Computed properties of Pd4Sn (Fdd2)

The starting structure is a calculated one from the Alexandria database (agm003297256).

How was it computed?
The geometry is from r2SCAN (our DFT code, 500 eV cutoff) under symmetry constraints. Single-point runs followed with the hybrid HSE06 (our DFT code). Values from PBEsol (our DFT code) and the machine-learned potential MACE-MPA-0 follow a separate relaxation.

Computing times, on virtual CPUs of a shared AMD EPYC server
Method | k-points | One run
r2SCAN (our DFT code) | 7×7×7 | 2.6 min on 1 CPU
r2SCAN (VASP) | 7×7×7 | not given
PBEsol (our DFT code) | 7×7×7 | 94 s on 1 CPU
HSE06 (our DFT code) | 7×7×7 | 1.8 min on 12 CPUs
HISS (our DFT code) | 7×7×7 | 86 s on 12 CPUs
MACE-MPA-0 | n/a | under 1 s on 1 CPU
PBEsol+DMFT (w2dynamics) | 8×8×8 | not given
One run is the wall time to compute the 10-atom cell from scratch, at fixed geometry with those k-points, plus any analysis of its bands, orbitals and charges, which differs between methods. DMFT's k-points and times are for primitive cells, which can have fewer atoms, and one run covers its bands and all the iterations of its loop.

HSE06 tends to make a metal's bands too wide and its moments too large, so a GGA is often nearer to measurement. The density of states is a broadened average over interpolated bands, and can be 20% or more from the value at the Fermi level itself.

What does the calculation predict?
Property | Method and value
Formation energy (eV/atom) | r2SCAN gives −0.363, PBEsol gives −0.374, MACE-MPA-0 gives −0.367
Volume per atom (Å³) | r2SCAN gives 16.02, PBEsol gives 15.66, MACE-MPA-0 gives 16.50
Density of states at E_F (states/eV per atom) | r2SCAN gives 0.48, HSE06 gives 0.35, PBEsol gives 0.54
Highest phonon at Γ (cm⁻¹) | PBEsol gives 212, MACE-MPA-0 gives 193

It has no band gap in r2SCAN, and the states at the Fermi level are mainly Pd d. It has none in HSE06 or HISS either. Dynamical mean-field theory (PBEsol+DMFT in w2dynamics; U = 5.1 eV and J = 0.7 eV on Pd d) describes the paramagnet at 600 K. Such results depend on U and J. The paramagnet is a Fermi liquid. It has a mass enhancement of 1.0 and no large unscreened d moment.

What is known of its stability?
At 0 K, PBEsol finds a vibration that is very soft or unstable.

Where are the atoms?
The crystal is orthorhombic, Fdd2 (No. 43), with a = 9.657 Å, b = 13.597 Å, c = 4.879 Å. Its sites are Pd 16b (0.025, 0.1987, 0.001), 16b (0.032, 0.0988, 0.516); Sn 8a (0, 0, 0.037).